Relaxed structures: CuBSe2

In CuBSe2, one Cu atom in 10 was replaced by Ge, In or Bi. All runs used one cell of 40 atoms, in which the atoms and the lattice relaxed.

Ge substituting for Cu in CuBSe2 (I-42d), 1 in 10, spin-polarized, relaxed in r2SCAN:
{"group": "I-4", "cell": {"a": 12.067, "c": 9.484}, "sites": [["B", "2a", 0, 0, 0], ["B", "2d", 0, 0.5, 0.75], ["B", "8g", 0.1001, 0.7018, 0.4982], ["B", "8g", 0.1032, 0.1879, 0.2486], ["Cu", "2b", 0, 0, 0.5], ["Cu", "8g", 0.1012, 0.6995, 0.0037], ["Cu", "8g", 0.1056, 0.2044, 0.748], ["Ge", "2c", 0, 0.5, 0.25], ["Se", "8g", 0.0306, 0.361, 0.6219], ["Se", "8g", 0.0408, 0.8328, 0.373], ["Se", "8g", 0.0499, 0.8657, 0.8753], ["Se", "8g", 0.0758, 0.3231, 0.1212], ["Se", "8g", 0.2268, 0.762, 0.6249]]}

Ge substituting for Cu in CuBSe2 (I-42d), 1 in 10, spin-polarized, relaxed in PBEsol:
{"group": "I-4", "cell": {"a": 11.949, "c": 9.45}, "sites": [["B", "2a", 0, 0, 0], ["B", "2d", 0, 0.5, 0.75], ["B", "8g", 0.0998, 0.7019, 0.4982], ["B", "8g", 0.1028, 0.1872, 0.2489], ["Cu", "2b", 0, 0, 0.5], ["Cu", "8g", 0.1016, 0.6991, 0.004], ["Cu", "8g", 0.1061, 0.2048, 0.7482], ["Ge", "2c", 0, 0.5, 0.25], ["Se", "8g", 0.0313, 0.3606, 0.6222], ["Se", "8g", 0.0415, 0.8338, 0.3728], ["Se", "8g", 0.0493, 0.8646, 0.8757], ["Se", "8g", 0.0752, 0.3229, 0.12], ["Se", "8g", 0.2274, 0.7622, 0.6248]]}

Ge substituting for Cu in CuBSe2 (I-42d), 1 in 10, spin-polarized, relaxed in r2SCAN+D3(BJ)-ATM:
{"group": "I-4", "cell": {"a": 12.026, "c": 9.44}, "sites": [["B", "2a", 0, 0, 0], ["B", "2d", 0, 0.5, 0.75], ["B", "8g", 0.1, 0.7017, 0.498], ["B", "8g", 0.1032, 0.1875, 0.2487], ["Cu", "2b", 0, 0, 0.5], ["Cu", "8g", 0.1012, 0.6995, 0.004], ["Cu", "8g", 0.1058, 0.2047, 0.7479], ["Ge", "2c", 0, 0.5, 0.25], ["Se", "8g", 0.0308, 0.3611, 0.6217], ["Se", "8g", 0.0409, 0.833, 0.3729], ["Se", "8g", 0.0496, 0.8654, 0.8753], ["Se", "8g", 0.0757, 0.323, 0.1213], ["Se", "8g", 0.2268, 0.762, 0.6248]]}

In substituting for Cu in CuBSe2 (I-42d), 1 in 10, relaxed in r2SCAN:
{"group": "I-4", "cell": {"a": 12.076, "c": 9.583}, "sites": [["B", "2a", 0, 0, 0], ["B", "2d", 0, 0.5, 0.75], ["B", "8g", 0.0996, 0.1914, 0.2445], ["B", "8g", 0.1038, 0.7038, 0.5038], ["Cu", "2b", 0, 0, 0.5], ["Cu", "8g", 0.1057, 0.2032, 0.7453], ["Cu", "8g", 0.1079, 0.7006, 0.9963], ["In", "2c", 0, 0.5, 0.25], ["Se", "8g", 0.0285, 0.3603, 0.6238], ["Se", "8g", 0.0419, 0.8309, 0.3746], ["Se", "8g", 0.0502, 0.8674, 0.8723], ["Se", "8g", 0.0758, 0.3143, 0.0983], ["Se", "8g", 0.2293, 0.7649, 0.6312]]}

In substituting for Cu in CuBSe2 (I-42d), 1 in 10, relaxed in PBEsol:
{"group": "I-4", "cell": {"a": 11.952, "c": 9.556}, "sites": [["B", "2a", 0, 0, 0], ["B", "2d", 0, 0.5, 0.75], ["B", "8g", 0.099, 0.191, 0.245], ["B", "8g", 0.1034, 0.7038, 0.5037], ["Cu", "2b", 0, 0, 0.5], ["Cu", "8g", 0.1062, 0.2034, 0.7456], ["Cu", "8g", 0.1083, 0.7004, 0.9959], ["In", "2c", 0, 0.5, 0.25], ["Se", "8g", 0.0291, 0.3598, 0.6241], ["Se", "8g", 0.0423, 0.8318, 0.3747], ["Se", "8g", 0.0496, 0.8663, 0.8725], ["Se", "8g", 0.075, 0.3139, 0.0975], ["Se", "8g", 0.2299, 0.7647, 0.631]]}

In substituting for Cu in CuBSe2 (I-42d), 1 in 10, relaxed in r2SCAN+D3(BJ)-ATM:
{"group": "I-4", "cell": {"a": 12.034, "c": 9.541}, "sites": [["B", "2a", 0, 0, 0], ["B", "2d", 0, 0.5, 0.75], ["B", "8g", 0.0994, 0.1913, 0.2446], ["B", "8g", 0.1037, 0.7038, 0.5038], ["Cu", "2b", 0, 0, 0.5], ["Cu", "8g", 0.1058, 0.2034, 0.7452], ["Cu", "8g", 0.108, 0.7007, 0.9963], ["In", "2c", 0, 0.5, 0.25], ["Se", "8g", 0.0286, 0.3603, 0.6237], ["Se", "8g", 0.042, 0.831, 0.3747], ["Se", "8g", 0.0501, 0.8673, 0.8722], ["Se", "8g", 0.0756, 0.3143, 0.0982], ["Se", "8g", 0.2294, 0.7649, 0.6312]]}

Bi substituting for Cu in CuBSe2 (I-42d), 1 in 10, relaxed in r2SCAN:
{"group": "I-4", "cell": {"a": 12.161, "c": 9.467}, "sites": [["B", "2a", 0, 0, 0], ["B", "2d", 0, 0.5, 0.75], ["B", "8g", 0.0997, 0.7028, 0.4987], ["B", "8g", 0.104, 0.1832, 0.2488], ["Bi", "2c", 0, 0.5, 0.25], ["Cu", "2b", 0, 0, 0.5], ["Cu", "8g", 0.1032, 0.6988, 0.0023], ["Cu", "8g", 0.1083, 0.2054, 0.7482], ["Se", "8g", 0.0299, 0.3609, 0.623], ["Se", "8g", 0.0412, 0.833, 0.3726], ["Se", "8g", 0.0464, 0.8651, 0.8749], ["Se", "8g", 0.0783, 0.3141, 0.1161], ["Se", "8g", 0.2252, 0.7637, 0.6251]]}

Bi substituting for Cu in CuBSe2 (I-42d), 1 in 10, relaxed in PBEsol:
{"group": "I-4", "cell": {"a": 12.042, "c": 9.42}, "sites": [["B", "2a", 0, 0, 0], ["B", "2d", 0, 0.5, 0.75], ["B", "8g", 0.0993, 0.7026, 0.4982], ["B", "8g", 0.1034, 0.1821, 0.2493], ["Bi", "2c", 0, 0.5, 0.25], ["Cu", "2b", 0, 0, 0.5], ["Cu", "8g", 0.1035, 0.6986, 0.0027], ["Cu", "8g", 0.109, 0.2061, 0.7485], ["Se", "8g", 0.0307, 0.3606, 0.623], ["Se", "8g", 0.042, 0.834, 0.3722], ["Se", "8g", 0.0456, 0.8638, 0.8753], ["Se", "8g", 0.0776, 0.3131, 0.1147], ["Se", "8g", 0.2257, 0.7641, 0.6247]]}

Bi substituting for Cu in CuBSe2 (I-42d), 1 in 10, relaxed in r2SCAN+D3(BJ)-ATM:
{"group": "I-4", "cell": {"a": 12.119, "c": 9.419}, "sites": [["B", "2a", 0, 0, 0], ["B", "2d", 0, 0.5, 0.75], ["B", "8g", 0.0997, 0.7027, 0.4985], ["B", "8g", 0.1039, 0.1829, 0.2489], ["Bi", "2c", 0, 0.5, 0.25], ["Cu", "2b", 0, 0, 0.5], ["Cu", "8g", 0.1032, 0.6988, 0.0023], ["Cu", "8g", 0.1085, 0.2057, 0.7481], ["Se", "8g", 0.03, 0.3609, 0.6229], ["Se", "8g", 0.0413, 0.8332, 0.3725], ["Se", "8g", 0.0462, 0.8648, 0.8749], ["Se", "8g", 0.0781, 0.3139, 0.116], ["Se", "8g", 0.2253, 0.7638, 0.625]]}
